BaCd2 (Fd-3m)

This crystal was modelled from BaIn2 (Fd-3m) by replacing In by Cd.

How was it computed?
We optimised the atoms and lattice with plane-wave r2SCAN in our DFT code, keeping the symmetry. For comparison we relaxed it with PBEsol (our DFT code).

Computing times, on virtual CPUs of a shared AMD EPYC server
Method | k-points | One run
r2SCAN (our DFT code) | 8×8×8 | 41 s on 1 CPU
PBEsol (our DFT code) | 8×8×8 | 22 s on 1 CPU
MS-PBEl (VASP) | 8×8×8 | not given
LAK (VASP) | 8×8×8 | not given
HSE06 (our DFT code) | 7×7×7 | 47 s on 8 CPUs
HISS (our DFT code) | 7×7×7 | 59 s on 8 CPUs
One run is the wall time to compute the 6-atom cell from scratch, at fixed geometry with those k-points, plus any analysis of its bands, orbitals and charges, which differs between methods.

The plasma energy is the unscreened one, from the bands' slopes on the Fermi surface, which was sampled on a fine grid of its own, and not on the k-mesh. It is not the plasmon's energy, which is shifted by transitions between bands. Among metals that have been measured, Drude fits to optical data mostly come within 10% of such values for simple and noble metals. They are up to about 40% lower for transition metals and their compounds, and lower still for strongly correlated ones. The resistivity is only the part that phonons cause in a perfect, ordered crystal, by the Boltzmann equation with harmonic phonons and no thermal expansion. In tests, half of 74 compounds measured 1.1 to 2 times r2SCAN's value, or 1.2 to 2.1 times PBEsol's, in part from their defects. A quarter measured more, carbides often several times as much, and a few about a third less than was computed. With a mean free path under about 3 nm a real metal's resistivity begins to saturate. That is left out, and may be why PBEsol puts titanium's and vanadium's about 25% high. Vanadium's is 60% high in r2SCAN, which makes its coupling too strong.

Where are the atoms?
The crystal is cubic (Fd-3m). Its primitive cell in extended XYZ format, in Å:
6
Lattice="0 4.5054 4.5054 4.5054 0 4.5054 4.5054 4.5054 0" pbc="T T T"
Cd 1.126 1.126 1.126
Cd 1.126 3.379 3.379
Cd 3.379 3.379 1.126
Cd 3.379 1.126 3.379
Ba 6.758 6.758 6.758
Ba 4.505 4.505 4.505

What does the calculation predict?
Method | Formation energy (eV/atom) | Volume per atom (Å³) | Resistivity from phonons at 300 K (mean over directions), in μΩ cm | Drude plasma energy (mean over directions), in eV
r2SCAN | −0.314 | 30.48 | 104 | 4.21
PBEsol | −0.293 | 28.85 | 93 | 4.04

It has no band gap in r2SCAN, and the states at the Fermi level are mainly Cd p and Ba d. It has none in HSE06 or HISS either. LAK in the program VASP disagrees on the volume per atom, giving 33.80 Å³.

What is known of its stability?
At 0 K, r2SCAN finds no imaginary vibration in a supercell of 48 atoms.